Relaxed structures: Hf2Zr2MoC5

One point defect at a time was put into Hf2Zr2MoC5: C vacancy (site 4 of 5); Zr vacancy (site 2 of 2); Mo-on-Zr antisite (site 2 of 2). The perfect cell has 30 atoms. Its lattice was held, and the atoms relaxed.

Hf2Zr2MoC5 (R3m), relaxed in r2SCAN:
{"group": "R3m", "cell": {"a": 3.257, "c": 39.88}, "sites": [["C", "3a", 0, 0, 0.1964], ["C", "3a", 0, 0, 0.4024], ["C", "3a", 0, 0, 0.5989], ["C", "3a", 0, 0, 0.8027], ["C", "3a", 0, 0, 0.9996], ["Hf", "3a", 0, 0, 0.1024], ["Hf", "3a", 0, 0, 0.2993], ["Mo", "3a", 0, 0, 0.4999], ["Zr", "3a", 0, 0, 0.7008], ["Zr", "3a", 0, 0, 0.8978]]}

Hf2Zr2MoC5 (R3m), relaxed in PBEsol:
{"group": "R3m", "cell": {"a": 3.232, "c": 39.586}, "sites": [["C", "3a", 0, 0, 0.0004], ["C", "3a", 0, 0, 0.1971], ["C", "3a", 0, 0, 0.4012], ["C", "3a", 0, 0, 0.5976], ["C", "3a", 0, 0, 0.8037], ["Hf", "3a", 0, 0, 0.7007], ["Hf", "3a", 0, 0, 0.8976], ["Mo", "3a", 0, 0, 0.5001], ["Zr", "3a", 0, 0, 0.1023], ["Zr", "3a", 0, 0, 0.2992]]}

Hf2Zr2MoC5 (R3m), relaxed in r2SCAN+D3(BJ)-ATM:
{"group": "R3m", "cell": {"a": 3.25, "c": 39.8}, "sites": [["C", "3a", 0, 0, 0.0004], ["C", "3a", 0, 0, 0.1973], ["C", "3a", 0, 0, 0.4012], ["C", "3a", 0, 0, 0.5976], ["C", "3a", 0, 0, 0.8036], ["Hf", "3a", 0, 0, 0.7007], ["Hf", "3a", 0, 0, 0.8977], ["Mo", "3a", 0, 0, 0.5002], ["Zr", "3a", 0, 0, 0.1023], ["Zr", "3a", 0, 0, 0.2992]]}

A neutral C vacancy (site 4 of 5) in Hf2Zr2MoC5 (R3m), 30-atom cell, relaxed in r2SCAN:
29
Lattice="4.8853 -2.8205 0 4.8853 2.8205 0 -1.6284 0.9402 13.2935" pbc="T T T"
Zr 3.259 -1.879 1.316
Zr 1.629 0.937 1.316
Zr 4.884 0.941 1.368
C 1.634 -0.937 2.772
C 4.885 -0.947 2.772
C 3.251 1.884 2.772
Hf 3.188 -0.04 4.004
Hf 6.583 -0.04 4.002
Hf 0 0.08 4.004
C 3.256 -1.88 5.393
C 1.628 0.941 5.393
Mo 4.884 -1.232 6.677
Mo 1.881 -0.793 6.677
Mo 3.004 2.027 6.678
C 3.264 0.004 7.83
C 6.507 0.004 7.83
C 4.885 2.813 7.83
Zr 4.886 0.94 9.157
Zr 3.257 -1.879 9.319
Zr 1.627 0.94 9.319
C 1.632 -0.938 10.59
C 4.885 -0.944 10.59
C 3.254 1.882 10.594
Hf 3.262 0.005 11.959
Hf 6.511 0.001 11.959
Hf 4.884 2.814 11.959
C 3.257 -1.879 13.28
C 1.628 0.939 13.28
C 4.886 0.94 13.27

A neutral C vacancy (site 4 of 5) in Hf2Zr2MoC5 (R3m), 30-atom cell, relaxed in PBEsol:
29
Lattice="4.8473 -2.7986 0 4.8473 2.7986 0 -1.6158 0.9329 13.1953" pbc="T T T"
Zr 3.234 -1.865 1.309
Zr 1.616 0.931 1.309
Zr 4.846 0.934 1.358
C 1.623 -0.928 2.749
C 4.847 -0.941 2.749
C 3.225 1.87 2.749
Hf 3.168 -0.037 3.982
Hf 6.527 -0.037 3.981
Hf 0 0.074 3.982
C 3.231 -1.866 5.356
C 1.615 0.933 5.356
Mo 4.846 -1.196 6.63
Mo 1.843 -0.8 6.63
Mo 3.004 1.997 6.63
C 3.246 0.009 7.769
C 6.449 0.008 7.769
C 4.847 2.781 7.769
Zr 4.848 0.933 9.102
Zr 3.232 -1.865 9.233
Zr 1.615 0.932 9.233
C 1.616 -0.932 10.513
C 4.847 -0.934 10.513
C 3.231 1.866 10.515
Hf 3.235 0.004 11.865
Hf 6.462 0.001 11.865
Hf 4.846 2.794 11.865
C 3.232 -1.865 13.184
C 1.615 0.932 13.184
C 4.848 0.932 13.177

A neutral C vacancy (site 4 of 5) in Hf2Zr2MoC5 (R3m), 30-atom cell, relaxed in r2SCAN+D3(BJ)-ATM:
29
Lattice="4.8753 -2.8148 0 4.8753 2.8148 0 -1.6251 0.9383 13.2665" pbc="T T T"
Zr 3.253 -1.876 1.314
Zr 1.625 0.936 1.314
Zr 4.874 0.939 1.366
C 1.631 -0.935 2.767
C 4.875 -0.945 2.767
C 3.244 1.88 2.767
Hf 3.184 -0.039 3.998
Hf 6.568 -0.039 3.997
Hf 0 0.077 3.998
C 3.25 -1.876 5.381
C 1.625 0.939 5.381
Mo 4.874 -1.223 6.664
Mo 1.871 -0.795 6.664
Mo 3.003 2.019 6.664
C 3.257 0.004 7.813
C 6.493 0.004 7.813
C 4.875 2.806 7.813
Zr 4.876 0.938 9.139
Zr 3.25 -1.875 9.297
Zr 1.624 0.938 9.297
C 1.628 -0.937 10.569
C 4.875 -0.941 10.569
C 3.248 1.878 10.572
Hf 3.255 0.005 11.934
Hf 6.498 0.001 11.934
Hf 4.874 2.808 11.934
C 4.876 0.938 13.244
C 3.251 -1.876 13.253
C 1.625 0.938 13.253

A neutral Zr vacancy (site 2 of 2) in Hf2Zr2MoC5 (R3m), 30-atom cell, relaxed in r2SCAN:
29
Lattice="4.8853 -2.8205 0 4.8853 2.8205 0 -1.6284 0.9402 13.2935" pbc="T T T"
Zr 3.257 -1.879 1.356
Zr 1.628 0.939 1.356
C 4.887 -1.038 2.815
C 1.714 -0.893 2.815
C 3.175 1.928 2.817
Hf 3.296 0.021 4.018
Hf 6.481 0.019 4.024
Hf 4.886 2.776 4.018
C 3.256 -1.877 5.427
C 1.626 0.939 5.427
C 4.894 0.935 5.401
Mo 4.875 -1.093 6.625
Mo 1.756 -0.855 6.625
Mo 3.128 1.955 6.654
C -0.005 0.014 7.844
C 3.242 -0.002 7.844
C 6.533 -0.011 7.843
Zr 4.895 0.934 9.179
Zr 3.257 -1.864 9.271
Zr 1.614 0.932 9.271
C 1.629 -0.938 10.562
C 4.884 -0.942 10.562
C 3.253 1.882 10.613
Hf 3.26 0.029 11.99
Hf 6.535 -0.012 11.989
Hf 4.862 2.803 11.99
C 3.257 -1.775 13.217
C 1.537 0.887 13.217
C 4.977 0.887 13.211

A neutral Zr vacancy (site 2 of 2) in Hf2Zr2MoC5 (R3m), 30-atom cell, relaxed in PBEsol:
29
Lattice="4.8473 -2.7986 0 4.8473 2.7986 0 -1.6158 0.9329 13.1953" pbc="T T T"
Zr 3.232 -1.865 1.352
Zr 1.615 0.932 1.352
C 4.848 -1.02 2.784
C 1.692 -0.889 2.784
C 3.157 1.909 2.786
Hf 3.258 0.016 4.005
Hf 6.437 0.015 4.004
Hf 4.847 2.768 4.005
C 3.231 -1.864 5.391
C 1.614 0.933 5.391
C 4.85 0.932 5.368
Mo 4.849 -0.957 6.579
Mo 1.637 -0.922 6.579
Mo 3.211 1.878 6.595
C 3.232 0.003 7.783
C 6.466 -0.001 7.783
C 4.845 2.796 7.783
Zr 3.231 -1.853 9.163
Zr 1.604 0.927 9.163
Zr 4.858 0.927 9.155
C 1.616 -0.933 10.49
C 4.847 -0.933 10.49
C 3.231 1.866 10.536
Hf 3.231 0.024 11.889
Hf 6.483 -0.011 11.889
Hf 4.827 2.787 11.889
C 3.232 -1.77 13.128
C 1.533 0.885 13.128
C 4.93 0.885 13.127

A neutral Zr vacancy (site 2 of 2) in Hf2Zr2MoC5 (R3m), 30-atom cell, relaxed in r2SCAN+D3(BJ)-ATM:
29
Lattice="4.8753 -2.8148 0 4.8753 2.8148 0 -1.6251 0.9383 13.2665" pbc="T T T"
Zr 3.251 -1.875 1.354
Zr 1.624 0.937 1.354
C 4.877 -1.034 2.807
C 1.708 -0.892 2.807
C 3.17 1.923 2.81
Hf 3.287 0.02 4.012
Hf 6.469 0.018 4.017
Hf 4.876 2.773 4.012
C 3.25 -1.874 5.415
C 1.623 0.937 5.415
C 4.883 0.934 5.395
Mo 4.866 -1.073 6.613
Mo 1.738 -0.863 6.613
Mo 3.137 1.942 6.639
C -0.005 0.012 7.828
C 3.237 -0.002 7.828
C 6.518 -0.01 7.827
Zr 3.25 -1.861 9.247
Zr 1.612 0.931 9.247
Zr 4.885 0.932 9.166
C 1.625 -0.937 10.542
C 4.874 -0.939 10.542
C 3.247 1.878 10.592
Hf 3.253 0.028 11.965
Hf 6.522 -0.012 11.964
Hf 4.852 2.798 11.965
C 3.251 -1.773 13.191
C 1.536 0.886 13.191
C 4.965 0.886 13.186

A neutral Mo-on-Zr antisite (site 2 of 2) in Hf2Zr2MoC5 (R3m), 30-atom cell, relaxed in r2SCAN:
30
Lattice="4.8853 -2.8205 0 4.8853 2.8205 0 -1.6284 0.9402 13.2935" pbc="T T T"
C 3.301 0.024 0.026
C 6.466 0.027 0.037
C 4.886 2.77 0.026
Mo 4.894 0.935 1.294
Zr 3.258 -1.881 1.374
Zr 1.63 0.939 1.374
C 4.886 -0.911 2.706
C 3.281 1.866 2.708
C 6.489 1.865 2.706
Hf -0.001 0.003 4.051
Hf 3.253 -0.001 4.051
Hf 6.515 -0.001 4.052
C 3.256 -1.88 5.418
C 1.628 0.94 5.418
C 4.885 0.94 5.351
Mo 4.884 -0.824 6.628
Mo 3.356 1.823 6.626
Mo 6.413 1.824 6.628
C 3.278 0.011 7.843
C 6.489 0.014 7.844
C 4.887 2.797 7.843
Zr 1.63 0.942 9.206
Zr 8.141 0.938 9.206
Zr 4.882 0.942 9.29
C 4.886 -0.94 10.613
C 3.257 1.88 10.618
C 6.514 1.88 10.613
Hf 0.005 0.006 11.97
Hf 3.254 -0.007 11.97
Hf 6.514 0 11.971

A neutral Mo-on-Zr antisite (site 2 of 2) in Hf2Zr2MoC5 (R3m), 30-atom cell, relaxed in PBEsol:
30
Lattice="4.8473 -2.7986 0 4.8473 2.7986 0 -1.6158 0.9329 13.1953" pbc="T T T"
C 3.273 0.023 0.031
C 6.42 0.025 0.037
C 4.847 2.751 0.031
Mo 4.851 0.931 1.31
Zr 3.232 -1.866 1.36
Zr 1.616 0.933 1.36
C 4.847 -0.897 2.682
C 3.262 1.848 2.683
C 6.432 1.848 2.682
Hf 0 0.005 4.023
Hf 3.228 -0.002 4.023
Hf 6.466 -0.002 4.025
C 4.847 0.933 5.327
C 3.231 -1.866 5.387
C 1.616 0.933 5.387
Mo 4.847 -0.857 6.579
Mo 3.299 1.827 6.577
Mo 6.397 1.828 6.579
C 3.24 0.003 7.777
C 6.452 0.006 7.777
C 4.849 2.79 7.777
Zr 1.618 0.935 9.144
Zr 8.078 0.93 9.144
Zr 4.844 0.935 9.191
C 1.616 -0.933 10.531
C 4.848 -0.933 10.531
C 3.232 1.866 10.538
Hf 0.005 0.004 11.88
Hf 3.23 -0.006 11.88
Hf 6.46 0.002 11.881

A neutral Mo-on-Zr antisite (site 2 of 2) in Hf2Zr2MoC5 (R3m), 30-atom cell, relaxed in r2SCAN+D3(BJ)-ATM:
30
Lattice="4.8753 -2.8148 0 4.8753 2.8148 0 -1.6251 0.9383 13.2665" pbc="T T T"
C 3.293 0.024 0.027
C 6.454 0.027 0.036
C 4.876 2.766 0.027
Mo 4.883 0.934 1.295
Zr 3.251 -1.877 1.371
Zr 1.626 0.938 1.371
C 4.876 -0.908 2.7
C 3.275 1.862 2.702
C 6.475 1.861 2.7
Hf -0.001 0.003 4.043
Hf 3.247 -0.001 4.043
Hf 6.502 -0.001 4.044
C 4.875 0.938 5.341
C 3.25 -1.876 5.408
C 1.625 0.939 5.408
Mo 4.875 -0.829 6.614
Mo 3.344 1.822 6.613
Mo 6.405 1.822 6.614
C 3.269 0.01 7.827
C 6.479 0.013 7.827
C 4.877 2.793 7.827
Zr 1.627 0.94 9.188
Zr 8.125 0.936 9.188
Zr 4.872 0.94 9.266
C 4.876 -0.938 10.591
C 3.25 1.876 10.596
C 6.5 1.876 10.591
Hf 0.005 0.006 11.945
Hf 3.248 -0.007 11.945
Hf 6.5 0 11.946
